Tetragonal Al4BSb5 from first principles

Al4BSb5 was built from Ga4BP5 (I-4m2; itself made from GaP by substitution) by replacing Ga by Al, then replacing P by Sb.

Method
Structure relaxed by HSE06 in the program VASP. Relaxed separately: r2SCAN (VASP) and the machine-learned potential PET-OMAD-S.

Computing times, on virtual CPUs of a shared Intel Xeon server
Method | k-points | One run
HSE06 (VASP) | 4×4×4 | 8.4 min on 12 CPUs
r2SCAN (VASP) | 6×6×6 | 3.3 min on 1 CPU
mTASK (VASP) | 6×6×6 | 3 min on 1 CPU
LAK (VASP) | 6×6×6 | 4.1 min on 2 CPUs
r2SCANh (VASP) | 3×3×3 | 2.6 min on 4 CPUs
PET-OMAD-S | n/a | under 1 s on 1 CPU
One run is the wall time to compute the 10-atom cell from scratch, at fixed geometry with those k-points, plus any analysis of its bands, orbitals and charges, which differs between methods. Semilocal runs correct the energies, forces and stresses of HSE06 (VASP) for a coarse k-mesh, and a single run's time leaves them out.

Spin-orbit coupling is left out of the properties listed below, though the crystal holds Sb. The HSE06 k-mesh is coarse, which can put its gap about 0.05 eV off.

Structure
The crystal is tetragonal (I-4m2). Its primitive cell in extended XYZ format, in Å:
10
Lattice="0 -4.2068 0 -4.2068 0 0 2.1034 -2.1034 -15.2095" pbc="T T T"
B 0 0 0
Sb 0 -2.103 -10.791
Sb -2.103 -4.207 -13.987
Sb -2.103 -4.207 -1.222
Sb 0 -2.103 -4.418
Sb -2.103 -4.207 -7.605
Al 0 -4.207 -6.011
Al -2.103 -2.103 -9.198
Al 0 -4.207 -12.381
Al -2.103 -2.103 -2.829

Al has 4 Sb at 2.64 to 2.65 Å; B has 4 Sb at 2.43 Å.

Properties
Property | HSE06 | r2SCAN | PET-OMAD-S
Band gap (eV) | 0.80 | 0.43 | n/a
Formation energy (eV/atom) | −0.050 | −0.029 | 0.073
Volume per atom (Å³) | 26.92 | 27.19 | 26.64
Bulk modulus (GPa) | n/a | n/a | 56
Harmonic-mean electron mass (m_e) | 0.194 | 0.165 | n/a
Harmonic-mean hole mass (m_e) | 0.20 | 0.18 | n/a

In HSE06 the gap is direct; the valence edge is mainly Sb p; the conduction edge is mainly Sb p and B s. PBEsol in the program VASP disagrees on the band gap, giving 0.17 eV.

Stability
At 0 K, PET-OMAD-S finds no imaginary vibration in a supercell of 40 atoms.